Relaxed structures: TaMo2C3

The amount of S in TaMo2C3 was varied, by putting it in place of one C atom (site 4 of 4) in cells of 48 and 12 atoms. In each cell the atoms and the lattice relaxed.

TaMo2C3 (P-6m2), relaxed in PBE (VASP):
{"group": "P-6m2", "cell": {"a": 2.96, "c": 17.089}, "sites": [["C", "1c", "1/3", "2/3", 0], ["C", "1d", "1/3", "2/3", 0.5], ["C", "2h", "1/3", "2/3", 0.1638], ["C", "2h", "1/3", "2/3", 0.3263], ["Mo", "2g", 0, 0, 0.0824], ["Mo", "2g", 0, 0, 0.2472], ["Ta", "2g", 0, 0, 0.4153]]}

TaMo2C3 (P-6m2), relaxed in AM05 (Quantum ESPRESSO):
{"group": "P-6m2", "cell": {"a": 2.928, "c": 16.957}, "sites": [["C", "1c", "1/3", "2/3", 0], ["C", "1d", "1/3", "2/3", 0.5], ["C", "2h", "1/3", "2/3", 0.1639], ["C", "2h", "1/3", "2/3", 0.3264], ["Mo", "2g", 0, 0, 0.0824], ["Mo", "2g", 0, 0, 0.2472], ["Ta", "2g", 0, 0, 0.4153]]}

TaMo2C3 (P-6m2), relaxed in optB88-vdW (CP2K):
{"group": "P-6m2", "cell": {"a": 2.967, "c": 17.137}, "sites": [["C", "1c", "1/3", "2/3", 0], ["C", "1d", "1/3", "2/3", 0.5], ["C", "2h", "1/3", "2/3", 0.1644], ["C", "2h", "1/3", "2/3", 0.3278], ["Mo", "2g", 0, 0, 0.0826], ["Mo", "2g", 0, 0, 0.248], ["Ta", "2g", 0, 0, 0.4158]]}

S substituting for C (site 4 of 4) in TaMo2C3 (P-6m2), 4.17% S, relaxed in PBE (VASP):
{"group": "P-6m2", "cell": {"a": 5.941, "c": 17.221}, "sites": [["C", "1a", 0, 0, 0], ["C", "2g", 0, 0, 0.1622], ["C", "2g", 0, 0, 0.324], ["C", "3j", 0.0003, 0.5001, 0], ["C", "3k", 0.0009, 0.5005, 0.5], ["C", "6n", 0.0008, 0.5004, 0.1626], ["C", "6n", 0.0013, 0.5007, 0.3238], ["Mo", "2h", "1/3", "2/3", 0.0817], ["Mo", "2h", "1/3", "2/3", 0.2455], ["Mo", "6n", 0.3324, 0.1662, 0.2446], ["Mo", "6n", 0.3335, 0.1667, 0.0816], ["S", "1b", 0, 0, 0.5], ["Ta", "2h", "1/3", "2/3", 0.4158], ["Ta", "6n", 0.3475, 0.1738, 0.4096]]}

S substituting for C (site 4 of 4) in TaMo2C3 (P-6m2), 4.17% S, relaxed in optB88-vdW (CP2K):
{"group": "P-6m2", "cell": {"a": 5.958, "c": 17.264}, "sites": [["C", "1a", 0, 0, 0], ["C", "2g", 0, 0, 0.1628], ["C", "2g", 0, 0, 0.3255], ["C", "3j", 0.0002, 0.5001, 0], ["C", "3k", 0.0011, 0.5006, 0.5], ["C", "6n", 0.0008, 0.5004, 0.1632], ["C", "6n", 0.0014, 0.5007, 0.3252], ["Mo", "2h", "1/3", "2/3", 0.082], ["Mo", "2h", "1/3", "2/3", 0.2463], ["Mo", "6n", 0.3324, 0.1662, 0.2454], ["Mo", "6n", 0.3335, 0.1667, 0.0818], ["S", "1b", 0, 0, 0.5], ["Ta", "2h", "1/3", "2/3", 0.4163], ["Ta", "6n", 0.348, 0.174, 0.4101]]}

S substituting for C (site 4 of 4) in TaMo2C3 (P-6m2), 16.7% S, relaxed in PBE (VASP):
12
Lattice="2.9876 0 0 -1.4938 2.5873 0 0 0 17.7007" pbc="T T T"
C 0 1.725 0
Mo 0 0 1.401
C 0 1.725 2.803
Mo 0 0 4.204
C 0 1.725 5.59
Ta 0 0 7.04
S 0 1.725 8.85
Ta 0 0 10.661
C 0 1.725 12.111
Mo 0 0 13.496
C 0 1.725 14.897
Mo 0 0 16.3

S substituting for C (site 4 of 4) in TaMo2C3 (P-6m2), 16.7% S, relaxed in AM05 (Quantum ESPRESSO):
12
Lattice="2.9553 0 0 -1.4777 2.5594 0 0 0 17.5441" pbc="T T T"
C 0 1.706 0
Mo 0 0 1.389
C 0 1.706 2.78
Mo 0 0 4.17
C 0 1.706 5.542
Ta 0 0 6.986
S 0 1.706 8.772
Ta 0 0 10.558
C 0 1.706 12.002
Mo 0 0 13.374
C 0 1.706 14.764
Mo 0 0 16.155

S substituting for C (site 4 of 4) in TaMo2C3 (P-6m2), 16.7% S, relaxed in optB88-vdW (CP2K):
12
Lattice="2.9983 0 0 -1.4992 2.5966 0 0 0 17.7479" pbc="T T T"
C 0 1.731 0
Mo 0 0 1.408
C 0 1.731 2.82
Mo 0 0 4.227
C 0 1.731 5.631
Ta 0 0 7.065
S 0 1.731 8.874
Ta 0 0 10.683
C 0 1.731 12.117
Mo 0 0 13.521
C 0 1.731 14.928
Mo 0 0 16.34
